Computed properties of CoNiPd2Ge2Si2 (Pm)

This crystal was built from CoNi3Ge2Si2 (Pm; itself made from NiSi by substitution) by replacing 66.7% of the Ni by Pd in an ordered pattern.

PBE: plane-wave DFT (GPAW), gave the structure
SevenNet-0: machine-learned potential, relaxed for itself

Computing times, on virtual CPUs of a shared server
Method | k-points | One run
PBE (GPAW) | 7×10×6 | 2.3 min on 8 CPUs
SevenNet-0 | n/a | under 1 s on 1 CPU
One run is the wall time to compute the 8-atom cell from scratch, at fixed geometry with those k-points, plus any analysis of its bands, orbitals and charges, which differs between methods.

The density of states is a broadened average over interpolated bands, and can be 20% or more from the value at the Fermi level itself. The properties listed below are for a state with no moment on Co or Ni.

The crystal is monoclinic, Pm (No. 6), with a = 5.521 Å, b = 3.403 Å, c = 6.111 Å, β = 90.1°. Its sites are Si 1b (0.301, 1/2, 0.076), 1a (0.679, 0, 0.926); Co 1a (0.007, 0, 0.184); Pd 1a (0.505, 0, 0.299), 1b (0.986, 1/2, 0.817); Ni 1b (0.501, 1/2, 0.710); Ge 1b (0.830, 1/2, 0.414), 1a (0.191, 0, 0.575).

Property | PBE | SevenNet-0
Formation energy (eV/atom) | −0.391 | −0.406
Volume per atom (Å³) | 14.35 | 14.12
Bulk modulus (GPa) | n/a | 134
Density of states within 0.4 eV of E_F (states/eV per atom) | 0.36 | n/a

It has no band gap in PBE.

At 0 K, SevenNet-0 finds no imaginary vibration in a supercell of 16 atoms. Its PBE energy of mixing from CoNi3Ge2Si2 and CoPd3Ge2Si2 in the Pm structure is +39 meV/atom.